Relaxed structures: TaNb2Se6H3

The Ta and Nb atoms of TaNb2Se6H3 were arranged in different patterns on the sites that they share. All patterns used one cell of 24 atoms with 6 of these sites, and the atoms and the lattice relaxed.

TaNb2Se6H3 (Cm), Cm order with 67% unlike pairs, relaxed in HSE06+D3 (VASP):
{"group": "Cm", "cell": {"a": 5.875, "b": 10.176, "c": 6.971, "beta": 106.31}, "sites": [["H", "2a", 0.1656, 0.5, 0.0004], ["H", "4b", 0.1674, 0.1673, 0.0004], ["Nb", "4b", 0.4999, 0.1667, 0.9998], ["Se", "2a", 0.2463, 0, 0.74], ["Se", "2a", 0.4197, 0, 0.26], ["Se", "4b", 0.2468, 0.3335, 0.7399], ["Se", "4b", 0.4202, 0.3335, 0.2601], ["Ta", "2a", 0.4999, 0.5, 0.9998]]}

TaNb2Se6H3 (Cm), Cm order with 67% unlike pairs, relaxed in rVV10 (our DFT code):
{"group": "Cm", "cell": {"a": 6.011, "b": 10.411, "c": 6.983, "beta": 106.66}, "sites": [["H", "2a", 0.1666, 0.5, 0.0005], ["H", "4b", 0.167, 0.1668, 0.0006], ["Nb", "4b", 0.4999, 0.1667, 0.9997], ["Se", "2a", 0.2438, 0, 0.7334], ["Se", "2a", 0.4214, 0, 0.2666], ["Se", "4b", 0.2449, 0.3337, 0.7334], ["Se", "4b", 0.4225, 0.3337, 0.2666], ["Ta", "2a", 0.4999, 0.5, 0.9997]]}

TaNb2Se6H3 (Cm), Cm order with 67% unlike pairs, relaxed in r2SCAN+D3(BJ) (our DFT code):
{"group": "Cm", "cell": {"a": 5.92, "b": 10.254, "c": 6.93, "beta": 106.54}, "sites": [["H", "2a", 0.3335, 0, 0.9995], ["H", "4b", 0.333, 0.3332, 0.9995], ["Nb", "4b", 0.0001, 0.3333, 0.0003], ["Se", "2a", 0.0798, 0.5, 0.7368], ["Se", "2a", 0.2553, 0.5, 0.2632], ["Se", "4b", 0.0785, 0.1662, 0.7368], ["Se", "4b", 0.2539, 0.1662, 0.2632], ["Ta", "2a", 0.0001, 0, 0.0003]]}

TaNb2Se6H3 (Cc), relaxed in rVV10 (our DFT code):
{"group": "Cc", "cell": {"a": 6.011, "b": 10.411, "c": 13.529, "beta": 98.53}, "sites": [["H", "4a", 0.0832, 0.0834, 0.4997], ["H", "4a", 0.0835, 0.2499, 0.9997], ["H", "4a", 0.0835, 0.4166, 0.4997], ["Nb", "4a", 0.4169, 0.4167, 0.5002], ["Nb", "4a", 0.4169, 0.25, 0.0002], ["Se", "4a", 0.205, 0.4166, 0.8667], ["Se", "4a", 0.206, 0.083, 0.8667], ["Se", "4a", 0.206, 0.2497, 0.3667], ["Se", "4a", 0.294, 0.4166, 0.1333], ["Se", "4a", 0.2951, 0.0829, 0.1333], ["Se", "4a", 0.2951, 0.2496, 0.6333], ["Ta", "4a", 0.4169, 0.0834, 0.5002]]}

TaNb2Se6H3 (Cc), relaxed in r2SCAN+D3(BJ) (our DFT code):
{"group": "Cc", "cell": {"a": 5.92, "b": 10.254, "c": 13.433, "beta": 98.46}, "sites": [["H", "4a", 0.0832, 0.0833, 0.4997], ["H", "4a", 0.0836, 0.2498, 0.9997], ["H", "4a", 0.0836, 0.4165, 0.4998], ["Nb", "4a", 0.4169, 0.4167, 0.5001], ["Nb", "4a", 0.4169, 0.25, 0.0001], ["Se", "4a", 0.2054, 0.4166, 0.8684], ["Se", "4a", 0.2067, 0.0829, 0.8684], ["Se", "4a", 0.2067, 0.2496, 0.3684], ["Se", "4a", 0.2932, 0.4167, 0.1316], ["Se", "4a", 0.2946, 0.0829, 0.1316], ["Se", "4a", 0.2946, 0.2496, 0.6316], ["Ta", "4a", 0.4169, 0.0834, 0.5001]]}

TaNb2Se6H3 (Cm), Cm order with 33% unlike pairs, relaxed in HSE06+D3 (VASP):
{"group": "Cm", "cell": {"a": 5.876, "b": 10.177, "c": 13.534, "beta": 98.33}, "sites": [["H", "2a", 0.0001, 0, 0.0002], ["H", "2a", 0.4987, 0, 0.5003], ["H", "4b", 0.0001, "1/3", 0.0002], ["H", "4b", 0.0008, 0.166, 0.5003], ["Nb", "2a", 0.1666, 0.5, 0.9998], ["Nb", "2a", 0.1666, 0, 0.4999], ["Nb", "4b", 0.1666, 0.1667, 0.9998], ["Se", "2a", 0.2897, 0.5, 0.3701], ["Se", "2a", 0.2899, 0, 0.87], ["Se", "2a", 0.3764, 0.5, 0.63], ["Se", "2a", 0.3767, 0, 0.1299], ["Se", "4b", 0.2899, "1/3", 0.87], ["Se", "4b", 0.2901, 0.1668, 0.3701], ["Se", "4b", 0.3767, 0.3333, 0.1299], ["Se", "4b", 0.3769, 0.1668, 0.63], ["Ta", "4b", 0.1666, 0.3333, 0.4999]]}

TaNb2Se6H3 (Cm), Cm order with 33% unlike pairs, relaxed in rVV10 (our DFT code):
{"group": "Cm", "cell": {"a": 6.011, "b": 10.411, "c": 13.529, "beta": 98.53}, "sites": [["H", "2a", 0.3334, 0, 0.9997], ["H", "2a", 0.3338, 0.5, 0.4997], ["H", "4b", 0.3333, 0.1665, 0.4997], ["H", "4b", 0.3334, "1/3", 0.9997], ["Nb", "2a", 0.1669, 0, 0.5002], ["Nb", "2a", 0.167, 0.5, 0.0002], ["Nb", "4b", 0.1669, 0.1667, 0.0002], ["Se", "2a", 0.0448, 0, 0.1335], ["Se", "2a", 0.0454, 0.5, 0.6331], ["Se", "2a", 0.4557, 0.5, 0.8665], ["Se", "2a", 0.4565, 0, 0.3669], ["Se", "4b", 0.0443, 0.167, 0.6331], ["Se", "4b", 0.0448, 0.3333, 0.1335], ["Se", "4b", 0.4554, 0.333, 0.3669], ["Se", "4b", 0.4557, 0.1667, 0.8665], ["Ta", "4b", 0.1669, "1/3", 0.5002]]}

TaNb2Se6H3 (Cm), Cm order with 33% unlike pairs, relaxed in r2SCAN+D3(BJ) (our DFT code):
{"group": "Cm", "cell": {"a": 5.92, "b": 10.254, "c": 13.434, "beta": 98.45}, "sites": [["H", "2a", 0.0001, 0, 0.0003], ["H", "2a", 0.4996, 0, 0.5002], ["H", "4b", 0.0001, 0.3333, 0.0003], ["H", "4b", 0.0003, 0.1664, 0.5002], ["Nb", "2a", 0.1666, 0.5, 0.9999], ["Nb", "2a", 0.1666, 0, 0.4999], ["Nb", "4b", 0.1666, 0.1667, 0.9999], ["Se", "2a", 0.2886, 0.5, 0.3686], ["Se", "2a", 0.2894, 0, 0.8682], ["Se", "2a", 0.3763, 0.5, 0.6314], ["Se", "2a", 0.3773, 0, 0.1318], ["Se", "4b", 0.2894, 0.3333, 0.8682], ["Se", "4b", 0.2899, 0.1671, 0.3686], ["Se", "4b", 0.3773, 0.3333, 0.1318], ["Se", "4b", 0.3776, 0.1671, 0.6314], ["Ta", "4b", 0.1666, "1/3", 0.4999]]}
